Relaxed structures: SrZn2F6

A uniaxial stress strained SrZn2F6 along [1-100]. Positive strain is tensile. Indices refer to the conventional cell of the ordered crystal (P-31m). The atoms and the rest of the lattice relaxed, so that the only stress is the imposed one.

SrZn2F6 (P-31m), -2% uniaxial strain along [1-100], relaxed in r2SCAN:
{"group": "C2/m", "cell": {"a": 5.352, "b": 9.01, "c": 5.256, "beta": 90.56}, "sites": [["F", "4i", 0.1382, 0.5, 0.7141], ["F", "8j", 0.1864, 0.1819, 0.7149], ["Sr", "2a", 0, 0, 0], ["Zn", "4h", 0, 0.3321, 0.5]]}

SrZn2F6 (P-31m), -2% uniaxial strain along [1-100], relaxed in PBEsol:
{"group": "C2/m", "cell": {"a": 5.354, "b": 9.016, "c": 5.234, "beta": 90.53}, "sites": [["F", "4i", 0.1394, 0.5, 0.7153], ["F", "8j", 0.1854, 0.1812, 0.716], ["Sr", "2a", 0, 0, 0], ["Zn", "4h", 0, 0.3321, 0.5]]}

SrZn2F6 (P-31m), -1% uniaxial strain along [1-100], relaxed in r2SCAN:
{"group": "C2/m", "cell": {"a": 5.331, "b": 9.102, "c": 5.235, "beta": 90.29}, "sites": [["F", "4i", 0.1366, 0.5, 0.7145], ["F", "8j", 0.1844, 0.1822, 0.7149], ["Sr", "2a", 0, 0, 0], ["Zn", "4h", 0, 0.3327, 0.5]]}

SrZn2F6 (P-31m), -1% uniaxial strain along [1-100], relaxed in PBEsol:
{"group": "C2/m", "cell": {"a": 5.333, "b": 9.108, "c": 5.213, "beta": 90.27}, "sites": [["F", "4i", 0.1379, 0.5, 0.7156], ["F", "8j", 0.1836, 0.1815, 0.7159], ["Sr", "2a", 0, 0, 0], ["Zn", "4h", 0, 0.3327, 0.5]]}

SrZn2F6 (P-31m), +1% uniaxial strain along [1-100], relaxed in r2SCAN:
{"group": "C2/m", "cell": {"a": 5.285, "b": 9.286, "c": 5.194, "beta": 90.29}, "sites": [["F", "4i", 0.1333, 0.5, 0.2848], ["F", "8j", 0.1806, 0.1827, 0.2853], ["Sr", "2a", 0, 0, 0], ["Zn", "4h", 0, 0.3339, 0.5]]}

SrZn2F6 (P-31m), +1% uniaxial strain along [1-100], relaxed in PBEsol:
{"group": "C2/m", "cell": {"a": 5.289, "b": 9.292, "c": 5.172, "beta": 90.27}, "sites": [["F", "4i", 0.135, 0.5, 0.284], ["F", "8j", 0.18, 0.182, 0.2842], ["Sr", "2a", 0, 0, 0], ["Zn", "4h", 0, 0.3339, 0.5]]}

SrZn2F6 (P-31m), +2% uniaxial strain along [1-100], relaxed in r2SCAN:
{"group": "C2/m", "cell": {"a": 5.262, "b": 9.378, "c": 5.174, "beta": 90.58}, "sites": [["F", "4i", 0.1317, 0.5, 0.2845], ["F", "8j", 0.1787, 0.183, 0.2853], ["Sr", "2a", 0, 0, 0], ["Zn", "4h", 0, 0.3344, 0.5]]}

SrZn2F6 (P-31m), +2% uniaxial strain along [1-100], relaxed in PBEsol:
{"group": "C2/m", "cell": {"a": 5.266, "b": 9.384, "c": 5.152, "beta": 90.54}, "sites": [["F", "4i", 0.1336, 0.5, 0.2837], ["F", "8j", 0.1783, 0.1822, 0.2842], ["Sr", "2a", 0, 0, 0], ["Zn", "4h", 0, 0.3344, 0.5]]}

SrZn2F6 (P-31m), +2% uniaxial strain along [1-100], other dimensions held, relaxed in r2SCAN:
{"group": "C2/m", "cell": {"a": 5.308, "b": 9.378, "c": 5.214, "beta": 90.0}, "sites": [["F", "4i", 0.1337, 0.5, 0.2865], ["F", "8j", 0.1807, 0.1823, 0.287], ["Sr", "2a", 0, 0, 0], ["Zn", "4h", 0, 0.3339, 0.5]]}

SrZn2F6 (P-31m), +2% uniaxial strain along [1-100], other dimensions held, relaxed in PBEsol:
{"group": "C2/m", "cell": {"a": 5.311, "b": 9.384, "c": 5.192, "beta": 90.0}, "sites": [["F", "4i", 0.1353, 0.5, 0.2856], ["F", "8j", 0.1801, 0.1816, 0.286], ["Sr", "2a", 0, 0, 0], ["Zn", "4h", 0, 0.3339, 0.5]]}
